Relaxed structures: CoSi2

Hydrostatic pressure was applied to CoSi2. The atoms and the lattice relaxed at each pressure.

CoSi2 (Fm-3m), at 3 GPa, relaxed in PBE:
{"group": "Fm-3m", "cell": {"a": 5.331}, "sites": [["Co", "4a", 0, 0, 0], ["Si", "8c", 0.25, 0.25, 0.25]]}

CoSi2 (Fm-3m), at 6 GPa, relaxed in PBE:
{"group": "Fm-3m", "cell": {"a": 5.304}, "sites": [["Co", "4a", 0, 0, 0], ["Si", "8c", 0.25, 0.25, 0.25]]}

CoSi2 (Fm-3m), at 12 GPa, relaxed in PBE:
{"group": "Fm-3m", "cell": {"a": 5.256}, "sites": [["Co", "4a", 0, 0, 0], ["Si", "8c", 0.25, 0.25, 0.25]]}
